Orthorhombic La2Co4SiGe3 from first principles

This crystal was derived from LaCo2Ge2 (I4/mmm) by replacing 25% of the Ge by Si in an ordered pattern.

How was it computed?
The DFT code relaxed the cell in r2SCAN, with the DFT code's soft PAW datasets, plane waves to 500 eV, Gaussian smearing of 0.1 eV. A copy was also relaxed with PBEsol and the machine-learned potential SevenNet-l3i5.

Computing times, on virtual CPUs of a shared AMD EPYC server
Method | k-points | One run
r2SCAN | 6×7×7 | 2.1 min on 1 CPU
PBEsol | 6×7×7 | 1.7 min on 1 CPU
r2SCAN (second run) | 6×7×7 | 76 s on 1 CPU
SevenNet-l3i5 | n/a | under 1 s on 1 CPU
One run is the wall time to compute the 10-atom cell from scratch, at fixed geometry with those k-points, plus any analysis of its bands, orbitals and charges, which differs between methods.

The properties listed below are for a state with no moment on Co. The density of states is a broadened average over interpolated bands, and can be 20% or more from the value at the Fermi level itself.

Where are the atoms?
The crystal is orthorhombic (Amm2). Its primitive cell in fractional coordinates:
a, b, c = 5.663, 5.66, 5.945 Å; α, β, γ = 61.57°, 90°, 90°
Co 0.7552 0.9949 0.5047
Co 0.2448 0.5003 0.5047
Co 0.7552 0.5003 0.5047
Co 0.2448 0.9949 0.5047
Si 0 0.6422 0.7155
Ge 0.5 0.1376 0.7249
Ge 0.5 0.8612 0.2777
Ge 0 0.3667 0.2666
La 0 0.0005 0.9991
La 0.5 0.5014 0.9972

What is known of its stability?
At 0 K, r2SCAN finds no imaginary vibration at the zone centre.

What does the calculation predict?
Formation energy (eV/atom): r2SCAN gives −0.553, PBEsol gives −0.669, SevenNet-l3i5 gives −0.656
Volume per atom (Å³): r2SCAN gives 16.76, PBEsol gives 16.30, SevenNet-l3i5 gives 17.00
Bulk modulus (GPa): PBEsol gives 125, SevenNet-l3i5 gives 111
Density of states within 0.4 eV of E_F (states/eV per atom): r2SCAN gives 0.74, PBEsol gives 0.85
Shear modulus (GPa): PBEsol gives 70, SevenNet-l3i5 gives 41
Debye temperature from elasticity (K): PBEsol gives 392, SevenNet-l3i5 gives 304

It has no band gap in r2SCAN.